Au2SnSb (P4/mmm)

Au2SnSb was built from Au2SnSb (R-3m) by rearranging the Sn and Sb atoms into a pattern of space group P4/mmm.

Structure relaxed by r2SCAN in the program VASP. Also run on that structure: RPA@r2SCAN (VASP). Relaxed separately: the hybrid HSE06 (VASP) and PBEsol (VASP).

Computing times, on virtual CPUs of a shared Intel Xeon server
Method | k-points | One run
r2SCAN (VASP) | 9×9×7 | not given
r2SCAN (GPAW) | 9×9×7 | 99 s on 4 CPUs
PBEsol (VASP) | 9×9×7 | not given
rSCAN (GPAW) | 9×9×7 | 2.4 min on 4 CPUs
rMS-RPBEl (VASP) | 9×9×7 | not given
HSE06 (VASP) | 8×8×6 | not given
RPA@r2SCAN (VASP) | n/a | not given
One run is the wall time to compute the 4-atom cell from scratch, at fixed geometry with those k-points, plus any analysis of its bands, orbitals and charges, which differs between methods. HSE06 (VASP) takes its exact exchange from every second k-point along each axis. The RPA's time for a cell covers about twenty starts of its program, on the primitive cell and several k-meshes, which count as one run.

The RPA's numerical error is about 5 meV per atom in a crystal with a clear gap and 15 in one without, or at times three times that, so it doesn't resolve smaller differences. The Fermi velocity is from interpolated bands, which at times puts it 10 to 20% too low. HSE06 tends to make a metal's bands too wide and its moments too large, so a GGA is often nearer to measurement. The density of states is a broadened average over interpolated bands, and can be 20% or more from the value at the Fermi level itself.

Tetragonal, P4/mmm (No. 123), with a = 4.028 Å, c = 5.701 Å
Sn 1a (0, 0, 0)
Sb 1d (1/2, 1/2, 1/2)
Au 1b (0, 0, 1/2), 1c (1/2, 1/2, 0)

Property | Method and value
Formation energy (eV/atom) | r2SCAN gives −0.073, HSE06 gives −0.029, PBEsol gives −0.113, RPA@r2SCAN gives −0.025
Volume per atom (Å³) | r2SCAN gives 23.12, HSE06 gives 23.05, PBEsol gives 22.56
Bulk modulus (GPa) | PBEsol gives 92
Density of states at E_F (states/eV per atom) | r2SCAN gives 0.42, HSE06 gives 0.38, PBEsol gives 0.44
Highest phonon at Γ (cm⁻¹) | PBEsol gives 134
Mean Fermi velocity (10⁵ m/s) | r2SCAN gives 11.9, HSE06 gives 12.6, PBEsol gives 11.6

It has no band gap in r2SCAN. It has none in HSE06 either.

At 0 K, PBEsol finds no imaginary vibration at the zone centre.